Relaxed structures: Ca2LaTaO6

Shear strain was applied to Ca2LaTaO6 between [100] and [010]. The strain is the decrease of the right angle between them, in hundredths of a radian. Only the atoms relaxed in the strained cells.

Ca2LaTaO6 (C2/m), relaxed in r2SCAN+D3(BJ)+SOC:
{"group": "C2/m", "cell": {"a": 9.913, "b": 5.87, "c": 5.787, "beta": 122.83}, "sites": [["Ca", "4i", 0.2465, 0, 0.7101], ["La", "2a", 0, 0, 0], ["O", "4i", 0.2161, 0.5, 0.8567], ["O", "8j", 0.0798, 0.2644, 0.3564], ["Ta", "2d", 0, 0.5, 0.5]]}

Ca2LaTaO6 (C2/m), +1.12% shear strain between [100] and [010], relaxed in r2SCAN:
{"group": "P-1", "cell": {"a": 5.755, "b": 5.799, "c": 5.812, "alpha": 62.13, "beta": 61.29, "gamma": 62.23}, "sites": [["Ca", "2i", 0.2435, 0.2901, 0.25], ["La", "1a", 0, 0, 0], ["O", "2i", 0.1864, 0.3536, 0.6531], ["O", "2i", 0.2814, 0.8561, 0.2866], ["O", "2i", 0.3415, 0.6416, 0.8158], ["Ta", "1h", 0.5, 0.5, 0.5]]}

Ca2LaTaO6 (C2/m), +1.12% shear strain between [100] and [010], relaxed in PBEsol:
{"group": "P-1", "cell": {"a": 5.723, "b": 5.771, "c": 5.78, "alpha": 62.1, "beta": 61.36, "gamma": 62.21}, "sites": [["Ca", "2i", 0.2439, 0.2904, 0.2501], ["La", "1a", 0, 0, 0], ["O", "2i", 0.1848, 0.3534, 0.6534], ["O", "2i", 0.2803, 0.858, 0.2854], ["O", "2i", 0.3414, 0.6421, 0.817], ["Ta", "1h", 0.5, 0.5, 0.5]]}

Ca2LaTaO6 (C2/m), +1.12% shear strain between [100] and [010], relaxed in r2SCAN+D3(BJ)+SOC:
{"group": "P-1", "cell": {"a": 5.732, "b": 5.787, "c": 5.789, "alpha": 62.14, "beta": 61.27, "gamma": 62.24}, "sites": [["Ca", "2i", 0.2432, 0.2899, 0.2495], ["La", "1a", 0, 0, 0], ["O", "2i", 0.1858, 0.3539, 0.6529], ["O", "2i", 0.2812, 0.8567, 0.2865], ["O", "2i", 0.3412, 0.6411, 0.8166], ["Ta", "1h", 0.5, 0.5, 0.5]]}

Ca2LaTaO6 (C2/m), +2.25% shear strain between [100] and [010], relaxed in r2SCAN:
{"group": "P-1", "cell": {"a": 5.726, "b": 5.799, "c": 5.84, "alpha": 62.07, "beta": 61.28, "gamma": 62.28}, "sites": [["Ca", "2i", 0.2399, 0.29, 0.253], ["La", "1a", 0, 0, 0], ["O", "2i", 0.1877, 0.351, 0.6504], ["O", "2i", 0.2786, 0.856, 0.2893], ["O", "2i", 0.3383, 0.6391, 0.817], ["Ta", "1h", 0.5, 0.5, 0.5]]}

Ca2LaTaO6 (C2/m), +2.25% shear strain between [100] and [010], relaxed in PBEsol:
{"group": "P-1", "cell": {"a": 5.695, "b": 5.771, "c": 5.808, "alpha": 62.05, "beta": 61.36, "gamma": 62.26}, "sites": [["Ca", "2i", 0.2405, 0.2903, 0.253], ["La", "1a", 0, 0, 0], ["O", "2i", 0.1858, 0.3511, 0.6509], ["O", "2i", 0.2777, 0.8578, 0.2879], ["O", "2i", 0.3385, 0.6399, 0.818], ["Ta", "1h", 0.5, 0.5, 0.5]]}

Ca2LaTaO6 (C2/m), +2.25% shear strain between [100] and [010], relaxed in r2SCAN+D3(BJ)+SOC:
{"group": "P-1", "cell": {"a": 5.704, "b": 5.787, "c": 5.817, "alpha": 62.09, "beta": 61.26, "gamma": 62.3}, "sites": [["Ca", "2i", 0.2397, 0.2898, 0.2525], ["La", "1a", 0, 0, 0], ["O", "2i", 0.1871, 0.3512, 0.6502], ["O", "2i", 0.2785, 0.8565, 0.2891], ["O", "2i", 0.3379, 0.6386, 0.8179], ["Ta", "1h", 0.5, 0.5, 0.5]]}

Ca2LaTaO6 (C2/m), +3.38% shear strain between [100] and [010], relaxed in r2SCAN:
{"group": "P-1", "cell": {"a": 5.698, "b": 5.799, "c": 5.869, "alpha": 62.02, "beta": 61.28, "gamma": 62.33}, "sites": [["Ca", "2i", 0.2358, 0.2898, 0.256], ["La", "1a", 0, 0, 0], ["O", "2i", 0.1891, 0.3482, 0.6477], ["O", "2i", 0.2757, 0.8557, 0.292], ["O", "2i", 0.3347, 0.6365, 0.8183], ["Ta", "1h", 0.5, 0.5, 0.5]]}

Ca2LaTaO6 (C2/m), +3.38% shear strain between [100] and [010], relaxed in PBEsol:
{"group": "P-1", "cell": {"a": 5.666, "b": 5.771, "c": 5.837, "alpha": 61.99, "beta": 61.35, "gamma": 62.31}, "sites": [["Ca", "2i", 0.2367, 0.2901, 0.2559], ["La", "1a", 0, 0, 0], ["O", "2i", 0.187, 0.3485, 0.6484], ["O", "2i", 0.2749, 0.8576, 0.2905], ["O", "2i", 0.3352, 0.6375, 0.8191], ["Ta", "1h", 0.5, 0.5, 0.5]]}

Ca2LaTaO6 (C2/m), +3.38% shear strain between [100] and [010], relaxed in r2SCAN+D3(BJ)+SOC:
{"group": "P-1", "cell": {"a": 5.675, "b": 5.787, "c": 5.846, "alpha": 62.03, "beta": 61.25, "gamma": 62.35}, "sites": [["Ca", "2i", 0.2356, 0.2896, 0.2554], ["La", "1a", 0, 0, 0], ["O", "2i", 0.1887, 0.3483, 0.6473], ["O", "2i", 0.2756, 0.8562, 0.2918], ["O", "2i", 0.3341, 0.6359, 0.8193], ["Ta", "1h", 0.5, 0.5, 0.5]]}
